Crystal record: KTeSe2 (C2/c)

KTeSe2 was modelled from RbTeSe2 (C2/c) by replacing Rb by K.

r2SCAN: meta-GGA DFT (VASP), gave the structure
PBEsol: plane-wave DFT (VASP), relaxed for itself
mBEEF: meta-GGA DFT (VASP), relaxed for itself

Computing times, on virtual CPUs of a shared Intel Xeon server
Method | k-points | One run
r2SCAN (VASP) | 4×4×4 | 4.5 min on 1 CPU
PBEsol (VASP) | 4×4×4 | 2.7 min on 1 CPU
mBJ (VASP) | 4×4×4 | 5.2 min on 1 CPU
mBEEF (VASP) | 4×4×4 | 4 min on 1 CPU
sX-LDA (VASP) | 2×2×2 | 2.9 min on 2 CPUs
HSE06 (VASP) | 3×3×3 | 2 min on 12 CPUs
One run is the wall time to compute the 8-atom cell from scratch, at fixed geometry with those k-points, plus any analysis of its bands, orbitals and charges, which differs between methods. Semilocal runs correct the energies, forces and stresses of HSE06 (VASP) for a coarse k-mesh, and a single run's time leaves them out.

mBEEF is a meta-GGA that was fitted to molecules, solids and adsorption together.

The crystal is monoclinic (C2/c). Its primitive cell in extended XYZ format, in Å:
8
Lattice="-6.5819 -0.129 0.0771 0.3176 -6.5755 0.0771 2.6817 2.8701 6.7346" pbc="T T T"
Se 1.688 -0.23 5.102
Se -5.27 -3.604 1.787
Se -1.898 -4.068 5.154
Se -1.685 0.233 1.734
K -4.97 -0.291 1.761
K 1.388 -3.543 5.128
Te -1.12 -3.888 1.761
Te -2.463 0.054 5.128

K has 6 Se at 3.32 to 3.42 Å.

Property | Method and value
Formation energy (eV/atom) | r2SCAN gives −0.607, PBEsol gives −0.458, mBEEF gives −0.606
Volume per atom (Å³) | r2SCAN gives 36.83, PBEsol gives 34.96, mBEEF gives 38.52
Highest TO phonon at Γ (cm⁻¹) | PBEsol gives 238

It has no band gap in r2SCAN. It has none in HSE06 either. The machine-learned potential SevenNet-0+D3(BJ) has no result, as it relaxes the parent to another structure.

At 0 K, PBEsol finds a vibration that is very soft or unstable.